Relaxed structures: Li2Te

In Li2Te, a fraction x of the Li atoms was replaced by Na. Every composition used one cell of 12 atoms with 8 of these sites, and the atoms and the lattice relaxed.

Li2Te (Fm-3m), relaxed in LDA (VASP):
{"group": "Fm-3m", "cell": {"a": 6.372}, "sites": [["Li", "8c", 0.25, 0.25, 0.25], ["Te", "4a", 0, 0, 0]]}

Na5Li3Te4 (P-43m), relaxed in LDA (VASP):
{"group": "P-43m", "cell": {"a": 6.879}, "sites": [["Li", "3d", 0, 0, 0.5], ["Na", "1a", 0, 0, 0], ["Na", "1b", 0.5, 0.5, 0.5], ["Na", "3c", 0, 0.5, 0.5], ["Te", "4e", 0.2441, 0.2441, 0.7559]]}

Na5Li3Te4 (P-43m), relaxed in PBEsol+D3(BJ) (SIESTA):
{"group": "P-43m", "cell": {"a": 6.866}, "sites": [["Li", "3d", 0, 0, 0.5], ["Na", "1a", 0, 0, 0], ["Na", "1b", 0.5, 0.5, 0.5], ["Na", "3c", 0, 0.5, 0.5], ["Te", "4e", 0.244, 0.244, 0.756]]}
